Relaxed structures: VTaNbC3

The Nb and Ta atoms of VTaNbC3 were arranged in different patterns on the sites that they share. All patterns used one cell of 12 atoms with 4 of these sites, and the atoms and the lattice relaxed.

VTaNbC3 (C2/m), C2/m order with 67% unlike pairs, relaxed in PBEsol:
{"group": "C2/m", "cell": {"a": 15.859, "b": 3.084, "c": 5.352, "beta": 109.66}, "sites": [["C", "2a", 0, 0, 0], ["C", "2d", 0, 0.5, 0.5], ["C", "4i", 0.1724, 0, 0.8409], ["C", "4i", 0.1745, 0.5, 0.3387], ["Nb", "4i", 0.0898, 0, 0.4259], ["Ta", "4i", 0.0865, 0.5, 0.918], ["V", "4i", 0.2494, 0, 0.2364]]}

VTaNbC3 (C2/m), C2/m order with 56% unlike pairs, relaxed in r2SCAN:
{"group": "C2/m", "cell": {"a": 15.975, "b": 3.103, "c": 5.38, "beta": 109.66}, "sites": [["C", "4i", 0.0769, 0, 0.7419], ["C", "4i", 0.0773, 0.5, 0.2454], ["C", "4i", 0.2494, 0.5, 0.7459], ["Nb", "4i", 0.1621, 0.5, 0.9957], ["Ta", "4i", 0.1618, 0, 0.4954], ["V", "2a", 0, 0, 0], ["V", "2d", 0, 0.5, 0.5]]}

VTaNbC3 (C2/m), C2/m order with 56% unlike pairs, relaxed in PBEsol:
{"group": "C2/m", "cell": {"a": 15.87, "b": 3.084, "c": 5.345, "beta": 109.67}, "sites": [["C", "4i", 0.0763, 0, 0.7418], ["C", "4i", 0.0766, 0.5, 0.2443], ["C", "4i", 0.2496, 0.5, 0.7468], ["Nb", "4i", 0.1622, 0.5, 0.9957], ["Ta", "4i", 0.1619, 0, 0.4954], ["V", "2a", 0, 0, 0], ["V", "2d", 0, 0.5, 0.5]]}

VTaNbC3 (Cm), relaxed in r2SCAN:
{"group": "Cm", "cell": {"a": 5.379, "b": 3.104, "c": 7.522, "beta": 90.0}, "sites": [["C", "2a", 0.1648, 0.5, 0.3449], ["C", "2a", 0.3315, 0, 0.6532], ["C", "2a", 0.4982, 0.5, 0.0035], ["Nb", "2a", 0.1646, 0.5, 0.8242], ["Ta", "2a", 0.3317, 0, 0.1766], ["V", "2a", 0.4982, 0.5, 0.5022]]}

VTaNbC3 (Cm), relaxed in PBEsol:
{"group": "Cm", "cell": {"a": 5.344, "b": 3.084, "c": 7.472, "beta": 90.0}, "sites": [["C", "2a", 0.1648, 0.5, 0.3467], ["C", "2a", 0.3315, 0, 0.6524], ["C", "2a", 0.4982, 0.5, 0.0027], ["Nb", "2a", 0.1646, 0.5, 0.8245], ["Ta", "2a", 0.3316, 0, 0.1764], ["V", "2a", 0.4982, 0.5, 0.5019]]}
